Pb5CdSe6 (C2/m)

This crystal was built from Pb5ZnTe6 (C2/m; itself made from PbTe by substitution) by replacing Zn by Cd, then replacing Te by Se.

PBEsol: plane-wave DFT (VASP), gave the structure
HSE06@PBE: hybrid DFT (GPAW), at the PBEsol geometry
SevenNet-0: machine-learned potential, relaxed for itself
LAK: meta-GGA DFT (VASP), at the PBEsol geometry

Computing times, on virtual CPUs of a shared Intel Xeon server
Method | k-points | One run
PBEsol (VASP) | 4×4×4 | not given
LAK (VASP) | 4×4×4 | not given
HSE06@PBE (GPAW) | 2×2×2 | 2 min on 4 CPUs
SevenNet-0 | n/a | under 1 s on 1 CPU
One run is the wall time to compute the 12-atom cell from scratch, at fixed geometry with those k-points, plus any analysis of its bands, orbitals and charges, which differs between methods.

Spin-orbit coupling is left out of the properties listed below, though the crystal holds Pb.

data_Pb5CdSe6
_symmetry_space_group_name_H-M 'C2/m'
_symmetry_Int_Tables_number 12
_cell_length_a 7.388
_cell_length_b 12.763
_cell_length_c 7.404
_cell_angle_alpha 90
_cell_angle_beta 109.56
_cell_angle_gamma 90
loop_
_atom_site_label
_atom_site_fract_x
_atom_site_fract_y
_atom_site_fract_z
Cd1 0 0 0.5
Se1 0.2361 0 0.253
Se2 0.2631 0.3419 0.2623
Pb1 0 0.5 0
Pb2 0 0.1681 0
Pb3 0 0.3334 0.5

Cd has 6 Se at 2.86 to 2.92 Å; Pb has 6 Se at 2.99 to 3.15 Å.

At 0 K, SevenNet-0 finds no imaginary vibration at the zone centre.

Property | Method and value
Band gap (eV) | PBEsol gives 0.57, HSE06@PBE gives 1.02, LAK gives 1.28
Formation energy (eV/atom) | PBEsol gives −0.519, SevenNet-0 gives −0.558
Volume per atom (Å³) | PBEsol gives 27.41, SevenNet-0 gives 28.95
Bulk modulus (GPa) | SevenNet-0 gives 42
Harmonic-mean hole mass (m_e) | LAK gives 0.38

In PBEsol the gap is nearly direct; the valence edge is mainly Se p and Pb s; the conduction edge is mainly Pb p and Se s.